Relaxed structures: CsRbO2

In CsRbO2, a fraction x of the Cs atoms was replaced by Na. Every composition used one cell of 24 atoms with 6 of these sites, and the atoms and the lattice relaxed.

CsRbO2 (Pmmn), relaxed in r2SCAN (VASP):
{"group": "Pmmn", "origin": 2, "cell": {"a": 4.263, "b": 6.244, "c": 21.893}, "sites": [["Cs", "2a", 0.25, 0.25, 0.0011], ["Cs", "2a", 0.25, 0.25, 0.1733], ["Cs", "2a", 0.25, 0.25, 0.8234], ["O", "4e", 0.25, 0.628, 0.5793], ["O", "4e", 0.25, 0.6287, 0.2629], ["O", "4e", 0.25, 0.6293, 0.9126], ["Rb", "2a", 0.25, 0.25, 0.343], ["Rb", "2a", 0.25, 0.25, 0.4983], ["Rb", "2a", 0.25, 0.25, 0.6598]]}

CsRbO2 (Pmmn), relaxed in PBEsol (VASP):
{"group": "Pmmn", "origin": 2, "cell": {"a": 4.229, "b": 6.158, "c": 21.67}, "sites": [["Cs", "2a", 0.25, 0.25, 0.0015], ["Cs", "2a", 0.25, 0.25, 0.1724], ["Cs", "2a", 0.25, 0.25, 0.824], ["O", "4e", 0.25, 0.6276, 0.5797], ["O", "4e", 0.25, 0.6284, 0.2616], ["O", "4e", 0.25, 0.629, 0.913], ["Rb", "2a", 0.25, 0.25, 0.3424], ["Rb", "2a", 0.25, 0.25, 0.4979], ["Rb", "2a", 0.25, 0.25, 0.661]]}

CsRbO2 (Pmmn), relaxed in PBE+D3 (SIESTA):
{"group": "Pmmn", "origin": 2, "cell": {"a": 4.265, "b": 6.244, "c": 21.987}, "sites": [["Cs", "2a", 0.25, 0.25, 0.0017], ["Cs", "2a", 0.25, 0.25, 0.1717], ["Cs", "2a", 0.25, 0.25, 0.8229], ["O", "4e", 0.25, 0.6266, 0.5797], ["O", "4e", 0.25, 0.6273, 0.2619], ["O", "4e", 0.25, 0.6278, 0.913], ["Rb", "2a", 0.25, 0.25, 0.3422], ["Rb", "2a", 0.25, 0.25, 0.498], ["Rb", "2a", 0.25, 0.25, 0.6602]]}

Cs5Rb6NaO12 (Pmm2), unstable to distortion according to a learned potential, relaxed in PBEsol (VASP):
{"group": "Pmm2", "cell": {"a": 4.117, "b": 6.174, "c": 21.634}, "sites": [["Cs", "1a", 0, 0, 0.2503], ["Cs", "1a", 0, 0, 0.426], ["Cs", "1d", 0.5, 0.5, 0.0699], ["Cs", "1d", 0.5, 0.5, 0.2441], ["Cs", "1d", 0.5, 0.5, 0.4195], ["Na", "1a", 0, 0, 0.1059], ["O", "2g", 0, 0.378, 0.6687], ["O", "2g", 0, 0.3786, 0.9867], ["O", "2g", 0, 0.3794, 0.3319], ["O", "2h", 0.5, 0.1213, 0.5104], ["O", "2h", 0.5, 0.122, 0.8321], ["O", "2h", 0.5, 0.1221, 0.1568], ["Rb", "1a", 0, 0, 0.5918], ["Rb", "1a", 0, 0, 0.756], ["Rb", "1a", 0, 0, 0.9162], ["Rb", "1d", 0.5, 0.5, 0.5905], ["Rb", "1d", 0.5, 0.5, 0.7483], ["Rb", "1d", 0.5, 0.5, 0.9081]]}

Cs5Rb6NaO12 (Pmm2), unstable to distortion according to a learned potential, relaxed in PBE+D3 (SIESTA):
{"group": "Pmm2", "cell": {"a": 4.161, "b": 6.245, "c": 21.888}, "sites": [["Cs", "1a", 0, 0, 0.2488], ["Cs", "1a", 0, 0, 0.427], ["Cs", "1d", 0.5, 0.5, 0.0706], ["Cs", "1d", 0.5, 0.5, 0.2435], ["Cs", "1d", 0.5, 0.5, 0.4181], ["Na", "1a", 0, 0, 0.1036], ["O", "2g", 0, 0.3767, 0.6692], ["O", "2g", 0, 0.377, 0.9883], ["O", "2g", 0, 0.378, 0.331], ["O", "2h", 0.5, 0.1226, 0.5106], ["O", "2h", 0.5, 0.1232, 0.1552], ["O", "2h", 0.5, 0.1232, 0.8325], ["Rb", "1a", 0, 0, 0.5926], ["Rb", "1a", 0, 0, 0.7562], ["Rb", "1a", 0, 0, 0.917], ["Rb", "1d", 0.5, 0.5, 0.5906], ["Rb", "1d", 0.5, 0.5, 0.749], ["Rb", "1d", 0.5, 0.5, 0.9092]]}

CsRb3Na2O6 (Pmm2), unstable to distortion according to a learned potential, relaxed in PBEsol (VASP):
{"group": "Pmm2", "cell": {"a": 3.895, "b": 5.961, "c": 20.85}, "sites": [["Cs", "1a", 0, 0, 0.2389], ["Cs", "1d", 0.5, 0.5, 0.4075], ["Na", "1a", 0, 0, 0.0908], ["Na", "1a", 0, 0, 0.4411], ["Na", "1d", 0.5, 0.5, 0.0731], ["Na", "1d", 0.5, 0.5, 0.2554], ["O", "2g", 0, 0.3726, 0.0107], ["O", "2g", 0, 0.374, 0.3156], ["O", "2g", 0, 0.3741, 0.6677], ["O", "2h", 0.5, 0.126, 0.8406], ["O", "2h", 0.5, 0.1269, 0.4964], ["O", "2h", 0.5, 0.128, 0.1446], ["Rb", "1a", 0, 0, 0.5882], ["Rb", "1a", 0, 0, 0.7588], ["Rb", "1a", 0, 0, 0.9305], ["Rb", "1d", 0.5, 0.5, 0.5834], ["Rb", "1d", 0.5, 0.5, 0.7553], ["Rb", "1d", 0.5, 0.5, 0.9259]]}

CsRb3Na2O6 (Pmm2), unstable to distortion according to a learned potential, relaxed in PBE+D3 (SIESTA):
{"group": "Pmm2", "cell": {"a": 3.94, "b": 5.982, "c": 21.014}, "sites": [["Cs", "1a", 0, 0, 0.2385], ["Cs", "1d", 0.5, 0.5, 0.4061], ["Na", "1a", 0, 0, 0.0911], ["Na", "1a", 0, 0, 0.4378], ["Na", "1d", 0.5, 0.5, 0.0753], ["Na", "1d", 0.5, 0.5, 0.253], ["O", "2g", 0, 0.3705, 0.0135], ["O", "2g", 0, 0.3719, 0.6676], ["O", "2g", 0, 0.372, 0.3149], ["O", "2h", 0.5, 0.1282, 0.8418], ["O", "2h", 0.5, 0.1287, 0.494], ["O", "2h", 0.5, 0.1306, 0.1448], ["Rb", "1a", 0, 0, 0.5868], ["Rb", "1a", 0, 0, 0.7594], ["Rb", "1a", 0, 0, 0.9325], ["Rb", "1d", 0.5, 0.5, 0.5826], ["Rb", "1d", 0.5, 0.5, 0.7556], ["Rb", "1d", 0.5, 0.5, 0.9282]]}

CsRb6Na5O12 (Pmm2), unstable to distortion according to a learned potential, relaxed in PBEsol (VASP):
{"group": "Pmm2", "cell": {"a": 3.88, "b": 5.663, "c": 20.379}, "sites": [["Cs", "1a", 0, 0, 0.2467], ["Na", "1a", 0, 0, 0.0937], ["Na", "1a", 0, 0, 0.4177], ["Na", "1d", 0.5, 0.5, 0.0829], ["Na", "1d", 0.5, 0.5, 0.2751], ["Na", "1d", 0.5, 0.5, 0.407], ["O", "2g", 0, 0.3655, 0.3399], ["O", "2g", 0, 0.3662, 0.0182], ["O", "2g", 0, 0.3678, 0.6589], ["O", "2h", 0.5, 0.1322, 0.8385], ["O", "2h", 0.5, 0.134, 0.4792], ["O", "2h", 0.5, 0.1341, 0.1535], ["Rb", "1a", 0, 0, 0.5697], ["Rb", "1a", 0, 0, 0.7524], ["Rb", "1a", 0, 0, 0.9282], ["Rb", "1d", 0.5, 0.5, 0.572], ["Rb", "1d", 0.5, 0.5, 0.7477], ["Rb", "1d", 0.5, 0.5, 0.9305]]}

CsRb6Na5O12 (Pmm2), unstable to distortion according to a learned potential, relaxed in PBE+D3 (SIESTA):
{"group": "Pmm2", "cell": {"a": 3.929, "b": 5.666, "c": 20.553}, "sites": [["Cs", "1a", 0, 0, 0.2472], ["Na", "1a", 0, 0, 0.095], ["Na", "1a", 0, 0, 0.4148], ["Na", "1d", 0.5, 0.5, 0.0851], ["Na", "1d", 0.5, 0.5, 0.2728], ["Na", "1d", 0.5, 0.5, 0.4059], ["O", "2g", 0, 0.3635, 0.3393], ["O", "2g", 0, 0.3637, 0.0212], ["O", "2g", 0, 0.3651, 0.658], ["O", "2h", 0.5, 0.1349, 0.8397], ["O", "2h", 0.5, 0.1365, 0.4762], ["O", "2h", 0.5, 0.1371, 0.155], ["Rb", "1a", 0, 0, 0.5668], ["Rb", "1a", 0, 0, 0.753], ["Rb", "1a", 0, 0, 0.9297], ["Rb", "1d", 0.5, 0.5, 0.5706], ["Rb", "1d", 0.5, 0.5, 0.7471], ["Rb", "1d", 0.5, 0.5, 0.9332]]}

RbNaO2 (Pmmn), unstable to distortion according to a learned potential, relaxed in PBEsol (VASP):
{"group": "Pmmn", "origin": 2, "cell": {"a": 3.852, "b": 5.41, "c": 19.915}, "sites": [["Na", "2a", 0.25, 0.25, 0.005], ["Na", "2a", 0.25, 0.25, 0.14], ["Na", "2a", 0.25, 0.25, 0.8472], ["O", "4e", 0.25, 0.6084, 0.927], ["O", "4e", 0.25, 0.6102, 0.2172], ["O", "4e", 0.25, 0.6118, 0.5942], ["Rb", "2a", 0.25, 0.25, 0.3156], ["Rb", "2a", 0.25, 0.25, 0.4953], ["Rb", "2a", 0.25, 0.25, 0.6916]]}

RbNaO2 (Pmmn), unstable to distortion according to a learned potential, relaxed in PBE+D3 (SIESTA):
{"group": "Pmmn", "origin": 2, "cell": {"a": 3.902, "b": 5.412, "c": 20.113}, "sites": [["Na", "2a", 0.25, 0.25, 0.0051], ["Na", "2a", 0.25, 0.25, 0.1388], ["Na", "2a", 0.25, 0.25, 0.8495], ["O", "4e", 0.25, 0.6058, 0.9277], ["O", "4e", 0.25, 0.6076, 0.2148], ["O", "4e", 0.25, 0.609, 0.595], ["Rb", "2a", 0.25, 0.25, 0.3148], ["Rb", "2a", 0.25, 0.25, 0.4946], ["Rb", "2a", 0.25, 0.25, 0.6944]]}
